Relaxed structures from a DFT study of K on Ge's site in Ge (Fd-3m)

They can include metastable forms and reference structures, such as a clean host or a free molecule. Learned potentials proposed many of the starting structures, and made any amorphous part.

A periodic cell (Ge127K, charge -3), relaxed in r2SCAN:
128
Lattice="11.353 -11.353 0 11.353 0 11.353 0 -11.353 11.353" pbc="T T T"
Ge 2.06 -0.692 1.871
Ge 7.775 -6.341 2.094
Ge 4.976 -3.539 2.125
Ge 9.731 -8.281 3.066
Ge 12.163 -13.455 3.472
Ge 9.194 -10.657 3.594
Ge 6.397 -7.791 3.555
Ge 3.555 -4.95 3.553
Ge 10.689 -12.088 4.926
Ge 13.502 -9.242 4.93
Ge 7.765 -9.253 5.018
Ge 4.968 -6.38 4.969
Ge 2.115 -3.537 4.962
Ge 7.806 -3.519 4.977
Ge 4.944 -0.665 4.959
Ge 10.656 -6.249 5.102
Ge 12.08 -16.318 6.382
Ge 9.256 -13.476 6.362
Ge 14.909 -13.479 6.373
Ge 6.357 -10.642 6.427
Ge 12.062 -10.634 6.368
Ge 3.556 -7.794 6.394
Ge 9.209 -7.783 6.399
Ge 6.389 -4.956 6.393
Ge 10.651 -14.901 7.8
Ge 7.82 -12.071 7.789
Ge 13.487 -12.054 7.793
Ge 4.97 -9.222 7.82
Ge 10.645 -9.213 7.803
Ge 16.331 -9.211 7.807
Ge 2.118 -6.387 7.809
Ge 7.809 -6.369 7.835
Ge 13.496 -6.385 7.797
Ge 4.968 -3.533 7.816
Ge 7.827 -0.67 7.827
Ge 10.673 -3.458 7.89
Ge 12.162 -19.221 9.243
Ge 9.254 -16.334 9.225
Ge 14.909 -16.327 9.222
Ge 6.412 -13.487 9.212
Ge 12.075 -13.479 9.221
Ge 17.761 -13.475 9.222
Ge 3.569 -10.626 9.205
Ge 9.223 -10.636 9.217
Ge 14.911 -10.642 9.222
Ge 6.374 -7.785 9.24
Ge 12.065 -7.793 9.222
Ge 9.229 -4.931 9.237
Ge 10.688 -17.774 10.612
Ge 7.816 -14.912 10.634
Ge 13.486 -14.908 10.649
Ge 4.977 -12.078 10.62
Ge 10.646 -12.06 10.64
Ge 16.342 -12.053 10.649
Ge 7.799 -9.223 10.647
Ge 13.492 -9.215 10.64
Ge 19.204 -9.245 10.621
Ge 10.653 -6.366 10.648
Ge 16.337 -6.379 10.638
Ge 13.505 -3.537 10.625
Ge 2.037 -9.472 10.674
Ge 4.946 -6.392 10.681
Ge 7.822 -3.523 10.677
Ge 10.892 -0.51 10.847
Ge 14.835 -19.244 11.964
Ge 9.207 -19.119 12.039
Ge 20.661 -13.422 11.979
Ge 6.364 -16.283 12.059
Ge 12.062 -16.333 12.066
Ge 17.738 -16.309 12.052
Ge 3.586 -13.507 12.064
Ge 9.223 -13.481 12.06
Ge 14.914 -13.481 12.059
Ge 6.368 -10.641 12.059
Ge 12.068 -10.636 12.061
Ge 17.77 -10.633 12.067
Ge 9.224 -7.793 12.056
Ge 14.914 -7.796 12.062
Ge 12.072 -4.938 12.062
K 11.628 -21.175 12.928
Ge 13.505 -17.77 13.463
Ge 10.644 -14.9 13.487
Ge 16.333 -14.895 13.494
Ge 7.796 -12.06 13.478
Ge 13.493 -12.061 13.483
Ge 19.206 -12.079 13.458
Ge 4.919 -9.23 13.469
Ge 10.646 -9.214 13.485
Ge 16.335 -9.217 13.485
Ge 7.798 -6.379 13.484
Ge 13.492 -6.371 13.477
Ge 10.647 -3.509 13.479
Ge 14.84 -22.09 14.803
Ge 17.725 -19.178 14.876
Ge 9.211 -16.303 14.915
Ge 14.899 -16.328 14.882
Ge 20.597 -16.312 14.881
Ge 6.369 -13.462 14.915
Ge 12.066 -13.478 14.902
Ge 17.764 -13.461 14.885
Ge 9.224 -10.645 14.898
Ge 14.913 -10.637 14.902
Ge 12.075 -7.794 14.9
Ge 12.075 -19 15.05
Ge 16.327 -17.744 16.308
Ge 13.493 -14.901 16.322
Ge 19.172 -14.899 16.308
Ge 10.65 -12.057 16.33
Ge 16.336 -12.062 16.325
Ge 7.801 -9.221 16.319
Ge 13.49 -9.222 16.327
Ge 10.645 -6.38 16.324
Ge 17.742 -22 17.743
Ge 14.904 -19.173 17.72
Ge 20.596 -19.176 17.74
Ge 17.753 -16.324 17.729
Ge 14.909 -13.479 17.726
Ge 12.079 -16.214 17.84
Ge 9.227 -13.466 17.764
Ge 12.07 -10.637 17.753
Ge 16.334 -14.905 19.148
Ge 19.175 -17.746 19.155
Ge 13.504 -12.069 19.163
Ge 10.651 -9.225 19.194
Ge 20.667 -22.077 20.634
Ge 17.763 -19.167 20.586
Ge 14.91 -16.328 20.569
Ge 12.052 -13.386 20.66

A periodic cell (Ge127K, charge -3), relaxed in r2SCAN:
128
Lattice="11.353 -11.353 0 11.353 0 11.353 0 -11.353 11.353" pbc="T T T"
Ge 1.943 -0.515 1.896
Ge 7.682 -6.258 2.113
Ge 4.889 -3.462 2.111
Ge 9.697 -8.279 3.067
Ge 12.16 -13.42 3.477
Ge 9.207 -10.664 3.576
Ge 6.372 -7.784 3.568
Ge 3.539 -4.944 3.552
Ge 10.681 -12.085 4.924
Ge 13.51 -9.249 4.931
Ge 7.771 -9.248 4.997
Ge 4.944 -6.372 4.968
Ge 10.672 -6.309 5.034
Ge 2.104 -3.53 4.95
Ge 7.794 -3.515 4.971
Ge 4.954 -0.676 4.955
Ge 12.068 -16.305 6.386
Ge 9.24 -13.459 6.366
Ge 14.899 -13.477 6.375
Ge 6.361 -10.635 6.409
Ge 12.054 -10.629 6.37
Ge 3.531 -7.783 6.404
Ge 9.209 -7.783 6.396
Ge 6.374 -4.951 6.394
Ge 10.636 -14.89 7.793
Ge 7.802 -12.059 7.789
Ge 13.475 -12.051 7.788
Ge 4.966 -9.214 7.794
Ge 10.637 -9.21 7.799
Ge 16.314 -9.206 7.793
Ge 2.089 -6.388 7.822
Ge 7.794 -6.369 7.818
Ge 13.486 -6.372 7.795
Ge 4.954 -3.532 7.815
Ge 10.646 -3.5 7.824
Ge 7.81 -0.661 7.823
Ge 9.248 -16.336 9.219
Ge 14.894 -16.327 9.229
Ge 6.402 -13.491 9.21
Ge 12.061 -13.472 9.221
Ge 17.75 -13.474 9.226
Ge 3.597 -10.651 9.176
Ge 9.216 -10.633 9.219
Ge 14.899 -10.637 9.219
Ge 6.369 -7.789 9.234
Ge 12.059 -7.79 9.22
Ge 9.217 -4.942 9.229
Ge 12.156 -19.243 9.273
Ge 10.665 -17.78 10.619
Ge 7.812 -14.909 10.621
Ge 13.47 -14.904 10.643
Ge 4.971 -12.085 10.617
Ge 10.636 -12.055 10.636
Ge 16.328 -12.049 10.641
Ge 7.792 -9.22 10.64
Ge 13.483 -9.21 10.634
Ge 19.189 -9.235 10.613
Ge 10.642 -6.367 10.64
Ge 16.326 -6.377 10.627
Ge 13.501 -3.533 10.625
Ge 2.094 -9.506 10.663
Ge 4.94 -6.394 10.669
Ge 7.819 -3.521 10.665
Ge 10.915 -0.6 10.734
Ge 14.845 -19.251 11.955
Ge 17.737 -16.311 12.041
Ge 20.668 -13.42 11.953
Ge 9.089 -19.03 12.058
Ge 12.05 -16.334 12.066
Ge 6.289 -16.213 12.052
Ge 9.215 -13.48 12.061
Ge 14.899 -13.475 12.057
Ge 3.465 -13.391 12.086
Ge 6.362 -10.641 12.059
Ge 12.057 -10.628 12.062
Ge 17.756 -10.627 12.064
Ge 9.215 -7.792 12.059
Ge 14.904 -7.791 12.063
Ge 12.062 -4.937 12.06
K 11.333 -21.081 12.571
Ge 13.492 -17.788 13.438
Ge 19.21 -12.074 13.431
Ge 10.63 -14.9 13.479
Ge 16.325 -14.896 13.475
Ge 7.793 -12.054 13.473
Ge 13.479 -12.053 13.476
Ge 4.919 -9.227 13.468
Ge 10.637 -9.208 13.482
Ge 16.323 -9.209 13.479
Ge 7.798 -6.367 13.476
Ge 13.478 -6.367 13.473
Ge 10.654 -3.487 13.466
Ge 14.846 -22.08 14.832
Ge 17.726 -19.168 14.873
Ge 9.205 -16.3 14.926
Ge 14.891 -16.337 14.866
Ge 20.599 -16.294 14.874
Ge 6.365 -13.463 14.908
Ge 12.054 -13.477 14.9
Ge 17.762 -13.462 14.87
Ge 9.218 -10.639 14.903
Ge 14.902 -10.631 14.903
Ge 12.066 -7.791 14.907
Ge 12.077 -19.1 14.976
Ge 16.317 -17.741 16.296
Ge 13.485 -14.909 16.294
Ge 19.17 -14.887 16.298
Ge 10.642 -12.052 16.325
Ge 16.335 -12.058 16.299
Ge 7.796 -9.212 16.314
Ge 13.478 -9.219 16.328
Ge 10.638 -6.368 16.316
Ge 17.731 -21.991 17.741
Ge 14.888 -19.16 17.721
Ge 20.589 -19.162 17.742
Ge 17.744 -16.316 17.715
Ge 14.909 -13.486 17.702
Ge 12.066 -16.255 17.793
Ge 9.205 -13.454 17.758
Ge 12.06 -10.637 17.759
Ge 19.159 -17.736 19.142
Ge 16.326 -14.901 19.131
Ge 13.504 -12.082 19.136
Ge 10.641 -9.219 19.189
Ge 20.657 -22.075 20.635
Ge 17.749 -19.166 20.574
Ge 14.908 -16.318 20.569
Ge 12.061 -13.469 20.584

A periodic cell (Ge53K, charge -3), relaxed in r2SCAN:
54
Lattice="8.5147 -8.5147 0 8.5147 0 8.5147 0 -8.5147 8.5147" pbc="T T T"
Ge 4.953 -3.553 1.887
K 9.238 -7.798 2.088
Ge 7.032 -5.594 2.867
Ge 2.925 -1.482 2.873
Ge 3.581 -4.929 3.469
Ge 9.179 -10.716 3.564
Ge 6.316 -7.849 3.557
Ge 7.779 -9.251 4.935
Ge 4.889 -6.411 4.945
Ge 10.681 -6.346 4.95
Ge 2.1 -3.628 4.955
Ge 7.825 -3.47 4.952
Ge 5.046 -0.689 4.951
Ge 6.372 -10.657 6.348
Ge 12.084 -10.668 6.319
Ge 9.227 -7.802 6.344
Ge 6.361 -4.947 6.317
Ge 9.289 -13.595 6.395
Ge 3.44 -7.741 6.384
Ge 7.836 -12.107 7.694
Ge 4.923 -9.193 7.69
Ge 10.659 -9.245 7.746
Ge 7.783 -6.371 7.747
Ge 13.529 -6.42 7.681
Ge 10.604 -3.5 7.681
Ge 4.967 -3.55 7.792
Ge 1.824 -6.7 7.934
Ge 8.12 -0.387 7.942
Ge 11.966 -13.581 9.02
Ge 15.005 -10.54 9.011
Ge 6.444 -13.553 9.083
Ge 3.471 -10.579 9.079
Ge 9.211 -10.666 9.165
Ge 6.363 -7.82 9.166
Ge 12.086 -7.792 9.155
Ge 9.236 -4.943 9.157
Ge 10.673 -12.103 10.536
Ge 13.531 -9.246 10.528
Ge 4.927 -6.359 10.538
Ge 7.782 -3.499 10.531
Ge 7.784 -9.246 10.591
Ge 10.656 -6.373 10.578
Ge 14.914 -13.484 11.96
Ge 6.332 -10.697 11.983
Ge 12.062 -10.63 11.958
Ge 9.223 -7.807 11.997
Ge 12.141 -16.26 12.094
Ge 9.284 -13.402 12.09
Ge 13.486 -12.058 13.378
Ge 10.651 -9.233 13.413
Ge 7.799 -6.379 13.416
Ge 15.013 -16.386 14.904
Ge 12.086 -13.455 14.864
Ge 9.153 -10.526 14.907

A periodic cell (Ge53K, charge -1), relaxed in r2SCAN with forces of up to 0.11 eV/Å left:
54
Lattice="8.5147 -8.5147 0 8.5147 0 8.5147 0 -8.5147 8.5147" pbc="T T T"
K 7.895 -8.085 0.393
Ge 2.018 -0.501 1.836
Ge 5.004 -3.543 2.107
Ge 7.853 -6.088 2.436
Ge 9.38 -10.576 3.425
Ge 3.591 -4.979 3.529
Ge 6.461 -7.795 3.551
Ge 4.839 -0.705 4.814
Ge 7.92 -9.243 4.899
Ge 4.977 -6.432 4.945
Ge 2.103 -3.603 4.922
Ge 10.746 -6.363 4.969
Ge 7.756 -3.392 5.123
Ge 12.085 -10.717 6.33
Ge 6.515 -10.645 6.358
Ge 3.594 -7.78 6.444
Ge 9.302 -7.808 6.354
Ge 6.39 -5.027 6.383
Ge 9.377 -13.603 6.451
Ge 7.071 -1.569 6.926
Ge 7.926 -12.1 7.751
Ge 10.712 -9.259 7.757
Ge 5.055 -9.248 7.751
Ge 7.87 -6.41 7.776
Ge 13.588 -6.409 7.794
Ge 4.858 -3.72 7.805
Ge 10.799 -3.548 7.83
Ge 1.983 -6.741 8.011
Ge 11.973 -13.654 9.18
Ge 6.492 -13.459 9.229
Ge 14.836 -10.837 9.172
Ge 9.297 -10.662 9.215
Ge 3.614 -10.567 9.249
Ge 6.437 -7.813 9.207
Ge 12.126 -7.829 9.189
Ge 9.298 -4.97 9.184
Ge 10.737 -12.076 10.617
Ge 7.864 -9.233 10.613
Ge 13.572 -9.242 10.592
Ge 5.007 -6.386 10.617
Ge 10.701 -6.408 10.607
Ge 7.885 -3.545 10.609
Ge 11.977 -16.321 11.916
Ge 14.99 -13.498 12.016
Ge 6.396 -10.619 12.027
Ge 12.17 -10.646 12.039
Ge 9.291 -7.827 12.051
Ge 9.347 -13.317 12.222
Ge 13.607 -12.063 13.449
Ge 10.769 -9.211 13.454
Ge 7.882 -6.385 13.463
Ge 14.819 -16.35 14.685
Ge 12.199 -13.472 14.902
Ge 9.437 -10.58 14.973

A periodic cell (Ge127K, charge -1), relaxed in r2SCAN:
128
Lattice="11.353 -11.353 0 11.353 0 11.353 0 -11.353 11.353" pbc="T T T"
K 10.787 -10.899 0.431
Ge 1.952 -0.509 1.965
Ge 7.76 -6.37 2.142
Ge 4.937 -3.525 2.142
Ge 10.465 -8.882 2.504
Ge 12.132 -13.423 3.495
Ge 9.191 -10.644 3.605
Ge 6.357 -7.811 3.555
Ge 3.525 -4.962 3.556
Ge 4.897 -0.715 4.919
Ge 10.663 -12.085 4.959
Ge 7.745 -9.226 5.001
Ge 13.528 -9.248 4.998
Ge 4.936 -6.389 4.973
Ge 10.618 -6.35 5.017
Ge 2.085 -3.55 4.96
Ge 7.793 -3.55 4.967
Ge 12.043 -16.323 6.388
Ge 9.215 -13.473 6.39
Ge 14.873 -13.497 6.377
Ge 6.345 -10.653 6.416
Ge 12.05 -10.64 6.391
Ge 3.527 -7.809 6.405
Ge 9.203 -7.816 6.396
Ge 6.369 -4.972 6.387
Ge 7.676 -0.699 7.697
Ge 10.625 -14.904 7.803
Ge 7.786 -12.066 7.81
Ge 13.47 -12.066 7.802
Ge 4.929 -9.239 7.827
Ge 10.633 -9.226 7.812
Ge 16.31 -9.217 7.813
Ge 2.072 -6.412 7.809
Ge 7.782 -6.395 7.808
Ge 13.471 -6.37 7.812
Ge 4.933 -3.561 7.805
Ge 10.63 -3.493 7.868
Ge 14.87 -16.352 9.216
Ge 9.217 -16.322 9.24
Ge 6.365 -13.472 9.242
Ge 12.048 -13.484 9.226
Ge 17.723 -13.504 9.214
Ge 9.204 -10.641 9.232
Ge 14.888 -10.645 9.228
Ge 6.356 -7.812 9.231
Ge 12.052 -7.8 9.23
Ge 9.198 -4.981 9.23
Ge 12.138 -19.234 9.296
Ge 3.502 -10.576 9.299
Ge 9.871 -1.554 9.802
Ge 10.675 -17.751 10.615
Ge 7.786 -14.9 10.647
Ge 13.473 -14.908 10.632
Ge 4.93 -12.058 10.647
Ge 10.625 -12.066 10.64
Ge 16.309 -12.075 10.631
Ge 7.781 -9.226 10.649
Ge 13.467 -9.227 10.643
Ge 19.167 -9.239 10.648
Ge 10.628 -6.389 10.646
Ge 16.314 -6.4 10.643
Ge 4.891 -6.442 10.655
Ge 7.691 -3.655 10.66
Ge 13.535 -3.537 10.693
Ge 1.955 -9.44 10.851
Ge 14.829 -19.247 12.014
Ge 9.222 -19.119 12.066
Ge 17.641 -16.393 12.076
Ge 6.347 -16.304 12.064
Ge 12.051 -16.317 12.067
Ge 20.481 -13.614 12.057
Ge 9.21 -13.484 12.072
Ge 14.887 -13.485 12.064
Ge 3.502 -13.404 12.142
Ge 6.356 -10.644 12.073
Ge 12.043 -10.646 12.066
Ge 17.723 -10.647 12.06
Ge 9.203 -7.805 12.069
Ge 14.884 -7.806 12.068
Ge 12.052 -4.958 12.061
Ge 13.519 -17.723 13.445
Ge 10.634 -14.901 13.486
Ge 16.306 -14.9 13.486
Ge 7.786 -12.061 13.479
Ge 13.469 -12.063 13.48
Ge 19.152 -12.064 13.469
Ge 4.93 -9.224 13.487
Ge 10.625 -9.224 13.483
Ge 16.3 -9.232 13.479
Ge 7.777 -6.388 13.484
Ge 13.463 -6.383 13.481
Ge 10.651 -3.536 13.5
Ge 14.83 -22.049 14.836
Ge 17.722 -19.167 14.899
Ge 9.212 -16.324 14.902
Ge 14.895 -16.309 14.918
Ge 20.572 -16.322 14.891
Ge 6.373 -13.483 14.906
Ge 12.053 -13.484 14.912
Ge 17.743 -13.481 14.905
Ge 9.205 -10.645 14.906
Ge 14.887 -10.649 14.912
Ge 12.048 -7.808 14.908
Ge 12.176 -19.055 15.008
Ge 16.319 -17.737 16.322
Ge 13.464 -14.907 16.335
Ge 19.161 -14.905 16.318
Ge 10.626 -12.064 16.319
Ge 16.312 -12.072 16.316
Ge 7.783 -9.224 16.319
Ge 13.465 -9.23 16.328
Ge 10.62 -6.39 16.316
Ge 17.632 -21.982 17.667
Ge 20.569 -19.166 17.744
Ge 17.732 -16.314 17.749
Ge 9.198 -13.48 17.742
Ge 14.894 -13.479 17.746
Ge 14.903 -19.139 17.769
Ge 12.037 -16.3 17.777
Ge 12.046 -10.652 17.752
Ge 19.159 -17.738 19.157
Ge 16.312 -14.896 19.168
Ge 13.522 -12.024 19.164
Ge 10.649 -9.206 19.171
Ge 20.468 -22.012 20.437
Ge 17.751 -19.162 20.59
Ge 14.904 -16.321 20.598
Ge 12.176 -13.457 20.617

A periodic cell (Ge53K, charge -1), relaxed in r2SCAN:
54
Lattice="8.5147 -8.5147 0 8.5147 0 8.5147 0 -8.5147 8.5147" pbc="T T T"
Ge 1.926 -0.646 1.881
Ge 4.928 -3.606 2.128
Ge 7.445 -6.367 2.463
Ge 9.212 -10.583 3.43
Ge 3.49 -4.996 3.541
Ge 6.215 -7.937 3.695
Ge 10.626 -6.484 4.906
Ge 2.08 -3.46 4.854
Ge 4.972 -0.684 4.91
Ge 7.767 -9.327 4.971
Ge 7.81 -3.535 4.968
Ge 4.804 -6.367 5.121
Ge 9.211 -13.43 6.227
Ge 12.093 -10.661 6.329
Ge 6.349 -10.763 6.396
Ge 9.194 -7.869 6.358
Ge 6.403 -4.965 6.39
Ge 3.461 -7.981 6.48
Ge 2.969 -5.612 6.944
Ge 13.471 -6.497 7.745
Ge 7.796 -12.158 7.807
Ge 4.938 -9.367 7.835
Ge 10.642 -9.281 7.761
Ge 7.795 -6.439 7.783
Ge 10.629 -3.62 7.758
Ge 5.12 -3.408 7.802
Ge 8.123 -0.5 7.977
K 9.581 -15.031 9.03
Ge 6.325 -13.586 9.222
Ge 12.24 -13.369 9.181
Ge 9.212 -10.688 9.198
Ge 15.069 -10.518 9.165
Ge 6.356 -7.864 9.192
Ge 12.05 -7.869 9.22
Ge 9.202 -5.008 9.213
Ge 3.459 -10.723 9.259
Ge 10.639 -12.114 10.607
Ge 7.792 -9.266 10.618
Ge 13.478 -9.307 10.61
Ge 4.938 -6.437 10.611
Ge 10.619 -6.442 10.618
Ge 7.778 -3.565 10.612
Ge 11.969 -16.447 11.943
Ge 14.893 -13.546 12.015
Ge 6.363 -10.681 12.042
Ge 9.186 -13.522 12.078
Ge 12.044 -10.718 12.054
Ge 9.214 -7.858 12.063
Ge 13.457 -12.165 13.452
Ge 10.611 -9.32 13.473
Ge 7.767 -6.442 13.464
Ge 14.963 -16.452 14.942
Ge 12.03 -13.585 14.872
Ge 9.17 -10.661 14.968

A periodic cell (Ge127K, charge -1), relaxed in r2SCAN:
128
Lattice="11.353 -11.353 0 11.353 0 11.353 0 -11.353 11.353" pbc="T T T"
Ge 1.951 -0.562 1.99
Ge 4.95 -3.529 2.147
Ge 7.789 -6.354 2.151
Ge 10.286 -9.014 2.51
Ge 12.117 -13.427 3.494
Ge 9.13 -10.75 3.649
Ge 6.383 -7.801 3.558
Ge 3.547 -4.959 3.561
Ge 2.13 -3.492 4.935
Ge 10.672 -12.108 4.996
Ge 7.769 -9.206 5.018
Ge 13.505 -9.248 4.966
Ge 4.965 -6.381 4.978
Ge 10.641 -6.328 5.008
Ge 7.807 -3.522 4.978
Ge 4.972 -0.673 4.968
Ge 12.05 -16.234 6.327
Ge 9.211 -13.485 6.415
Ge 14.915 -13.461 6.382
Ge 6.374 -10.638 6.416
Ge 12.059 -10.634 6.395
Ge 3.547 -7.793 6.403
Ge 9.232 -7.791 6.4
Ge 6.391 -4.956 6.392
Ge 2.111 -6.283 7.718
Ge 10.64 -14.893 7.811
Ge 7.795 -12.059 7.813
Ge 13.488 -12.054 7.806
Ge 4.937 -9.238 7.849
Ge 10.645 -9.218 7.816
Ge 16.325 -9.207 7.806
Ge 7.811 -6.37 7.816
Ge 13.488 -6.37 7.816
Ge 4.979 -3.522 7.809
Ge 10.656 -3.513 7.832
Ge 7.824 -0.664 7.81
Ge 12.066 -19.071 9.111
Ge 9.224 -16.325 9.237
Ge 14.919 -16.312 9.216
Ge 6.384 -13.482 9.247
Ge 12.063 -13.472 9.231
Ge 17.768 -13.46 9.222
Ge 9.219 -10.637 9.234
Ge 14.907 -10.632 9.228
Ge 6.392 -7.792 9.232
Ge 12.062 -7.791 9.235
Ge 9.231 -4.942 9.237
Ge 3.532 -10.735 9.259
Ge 2.979 -8.427 9.807
Ge 10.656 -17.738 10.644
Ge 7.817 -14.892 10.644
Ge 13.497 -14.89 10.633
Ge 10.645 -12.052 10.646
Ge 16.327 -12.057 10.638
Ge 19.164 -9.26 10.617
Ge 13.488 -9.211 10.644
Ge 4.953 -12.111 10.689
Ge 7.806 -9.213 10.651
Ge 10.646 -6.368 10.652
Ge 16.321 -6.366 10.651
Ge 5.072 -6.279 10.661
Ge 7.861 -3.478 10.663
Ge 13.476 -3.512 10.652
Ge 10.849 -0.526 10.845
K 12.366 -20.759 11.83
Ge 20.67 -13.411 12.013
Ge 9.188 -19.155 12.055
Ge 15.036 -19.061 12.068
Ge 6.377 -16.288 12.069
Ge 12.068 -16.302 12.062
Ge 17.813 -16.23 12.079
Ge 9.222 -13.467 12.072
Ge 14.905 -13.471 12.07
Ge 3.481 -13.447 12.143
Ge 6.375 -10.637 12.066
Ge 12.063 -10.627 12.068
Ge 17.737 -10.637 12.073
Ge 9.225 -7.79 12.072
Ge 14.905 -7.792 12.074
Ge 12.063 -4.942 12.075
Ge 19.147 -12.103 13.449
Ge 13.491 -17.727 13.472
Ge 10.649 -14.883 13.481
Ge 16.323 -14.891 13.488
Ge 13.481 -12.051 13.482
Ge 7.802 -12.045 13.486
Ge 4.958 -9.232 13.508
Ge 10.645 -9.209 13.488
Ge 16.316 -9.221 13.488
Ge 7.808 -6.364 13.487
Ge 13.481 -6.371 13.482
Ge 10.644 -3.515 13.488
Ge 14.85 -22.068 14.859
Ge 17.742 -19.155 14.899
Ge 9.229 -16.294 14.91
Ge 14.901 -16.32 14.914
Ge 20.586 -16.306 14.899
Ge 6.381 -13.465 14.912
Ge 12.067 -13.47 14.912
Ge 17.732 -13.482 14.92
Ge 9.229 -10.632 14.912
Ge 14.901 -10.639 14.917
Ge 12.067 -7.789 14.912
Ge 12.071 -19.124 14.96
Ge 16.326 -17.74 16.323
Ge 13.491 -14.889 16.321
Ge 19.16 -14.904 16.326
Ge 16.327 -12.054 16.332
Ge 10.651 -12.049 16.332
Ge 7.81 -9.205 16.321
Ge 13.483 -9.211 16.326
Ge 10.641 -6.367 16.32
Ge 17.743 -21.981 17.745
Ge 14.894 -19.15 17.746
Ge 20.584 -19.153 17.746
Ge 12.075 -16.282 17.773
Ge 17.735 -16.313 17.755
Ge 9.229 -13.465 17.758
Ge 14.897 -13.475 17.751
Ge 12.07 -10.631 17.76
Ge 19.159 -17.741 19.161
Ge 16.316 -14.893 19.17
Ge 13.45 -12.099 19.175
Ge 10.619 -9.232 19.174
Ge 20.642 -22.075 20.643
Ge 17.741 -19.149 20.596
Ge 14.892 -16.298 20.6
Ge 11.995 -13.435 20.656

A periodic cell (Ge53K, charge -1), relaxed in r2SCAN:
54
Lattice="8.5147 -8.5147 0 8.5147 0 8.5147 0 -8.5147 8.5147" pbc="T T T"
K 8.402 -8.798 0.678
Ge 7.924 -6.254 2.126
Ge 5.003 -3.497 2.14
Ge 2.352 -0.67 2.266
Ge 9.284 -10.616 3.513
Ge 6.445 -7.716 3.473
Ge 3.563 -4.95 3.526
Ge 7.847 -9.167 4.9
Ge 4.941 -6.423 4.942
Ge 10.699 -6.319 4.994
Ge 2.097 -3.591 4.964
Ge 7.837 -3.543 4.995
Ge 5.027 -0.698 5.052
Ge 6.44 -10.581 6.344
Ge 12.034 -10.673 6.37
Ge 9.256 -7.773 6.366
Ge 3.494 -7.714 6.448
Ge 6.352 -4.987 6.359
Ge 9.294 -13.534 6.462
Ge 6.952 -1.55 6.933
Ge 4.997 -9.166 7.745
Ge 7.847 -12.025 7.753
Ge 10.653 -9.212 7.785
Ge 7.811 -6.373 7.777
Ge 4.765 -3.745 7.798
Ge 10.691 -3.507 7.844
Ge 13.515 -6.3 7.854
Ge 1.817 -6.689 8.002
Ge 11.872 -13.664 9.184
Ge 6.462 -13.41 9.239
Ge 14.693 -10.843 9.166
Ge 3.605 -10.564 9.212
Ge 9.241 -10.627 9.227
Ge 6.401 -7.785 9.225
Ge 12.078 -7.783 9.206
Ge 9.239 -4.96 9.21
Ge 10.679 -12.057 10.619
Ge 7.817 -9.21 10.64
Ge 13.511 -9.214 10.604
Ge 10.645 -6.388 10.64
Ge 4.971 -6.345 10.614
Ge 7.805 -3.531 10.604
Ge 14.927 -13.452 12.048
Ge 12.088 -10.605 12.037
Ge 12.158 -16.241 12.144
Ge 9.28 -13.438 12.091
Ge 6.415 -10.623 12.087
Ge 9.228 -7.798 12.087
Ge 13.519 -12.011 13.458
Ge 10.685 -9.204 13.492
Ge 7.821 -6.344 13.493
Ge 12.12 -13.406 14.935
Ge 9.287 -10.653 14.898
Ge 14.916 -16.227 14.956
